Relaxed structures: BaCu2P2

Biaxial strain was applied to BaCu2P2 in the (001) plane. Positive strain is tensile. The atoms and the rest of the lattice relaxed, so that the only stress is the imposed one.

BaCu2P2 (P4/nmm), -1.5% biaxial strain in the (001) plane, relaxed in r2SCAN (VASP):
{"group": "P4/nmm", "origin": 2, "cell": {"a": 4.235, "c": 10.038}, "sites": [["Ba", "2c", 0.25, 0.25, 0.7518], ["Cu", "2a", 0.25, 0.75, 0], ["Cu", "2c", 0.25, 0.25, 0.3909], ["P", "2b", 0.25, 0.75, 0.5], ["P", "2c", 0.25, 0.25, 0.1248]]}

BaCu2P2 (P4/nmm), -1.5% biaxial strain in the (001) plane, relaxed in PBEsol (VASP):
{"group": "P4/nmm", "origin": 2, "cell": {"a": 4.179, "c": 9.87}, "sites": [["Ba", "2c", 0.25, 0.25, 0.7511], ["Cu", "2a", 0.25, 0.75, 0], ["Cu", "2c", 0.25, 0.25, 0.3848], ["P", "2b", 0.25, 0.75, 0.5], ["P", "2c", 0.25, 0.25, 0.1264]]}

BaCu2P2 (P4/nmm), +1.5% biaxial strain in the (001) plane, relaxed in r2SCAN (VASP):
{"group": "P4/nmm", "origin": 2, "cell": {"a": 4.363, "c": 9.74}, "sites": [["Ba", "2c", 0.25, 0.25, 0.7518], ["Cu", "2a", 0.25, 0.75, 0], ["Cu", "2c", 0.25, 0.25, 0.3914], ["P", "2b", 0.25, 0.75, 0.5], ["P", "2c", 0.25, 0.25, 0.1248]]}

BaCu2P2 (P4/nmm), +1.5% biaxial strain in the (001) plane, relaxed in PBEsol (VASP):
{"group": "P4/nmm", "origin": 2, "cell": {"a": 4.306, "c": 9.589}, "sites": [["Ba", "2c", 0.25, 0.25, 0.7511], ["Cu", "2a", 0.25, 0.75, 0], ["Cu", "2c", 0.25, 0.25, 0.3872], ["P", "2b", 0.25, 0.75, 0.5], ["P", "2c", 0.25, 0.25, 0.1258]]}

BaCu2P2 (P4/nmm), +3% biaxial strain in the (001) plane, relaxed in r2SCAN (VASP) (doubtful):
{"group": "P4/nmm", "origin": 2, "cell": {"a": 4.428, "c": 9.622}, "sites": [["Ba", "2c", 0.25, 0.25, 0.7521], ["Cu", "2a", 0.25, 0.75, 0], ["Cu", "2c", 0.25, 0.25, 0.3916], ["P", "2b", 0.25, 0.75, 0.5], ["P", "2c", 0.25, 0.25, 0.1246]]}

BaCu2P2 (P4/nmm), +3% biaxial strain in the (001) plane, relaxed in PBEsol (VASP):
{"group": "P4/nmm", "origin": 2, "cell": {"a": 4.37, "c": 9.472}, "sites": [["Ba", "2c", 0.25, 0.25, 0.7514], ["Cu", "2a", 0.25, 0.75, 0], ["Cu", "2c", 0.25, 0.25, 0.3881], ["P", "2b", 0.25, 0.75, 0.5], ["P", "2c", 0.25, 0.25, 0.1254]]}

BaCu2P2 (P4/nmm), +3% biaxial strain in the (001) plane, other dimensions held, relaxed in r2SCAN (VASP):
{"group": "P4/nmm", "origin": 2, "cell": {"a": 4.428, "c": 9.886}, "sites": [["Ba", "2c", 0.25, 0.25, 0.7522], ["Cu", "2a", 0.25, 0.75, 0], ["Cu", "2c", 0.25, 0.25, 0.3974], ["P", "2b", 0.25, 0.75, 0.5], ["P", "2c", 0.25, 0.25, 0.1225]]}

BaCu2P2 (P4/nmm), +3% biaxial strain in the (001) plane, other dimensions held, relaxed in PBEsol (VASP):
{"group": "P4/nmm", "origin": 2, "cell": {"a": 4.37, "c": 9.724}, "sites": [["Ba", "2c", 0.25, 0.25, 0.7511], ["Cu", "2a", 0.25, 0.75, 0], ["Cu", "2c", 0.25, 0.25, 0.3905], ["P", "2b", 0.25, 0.75, 0.5], ["P", "2c", 0.25, 0.25, 0.1247]]}
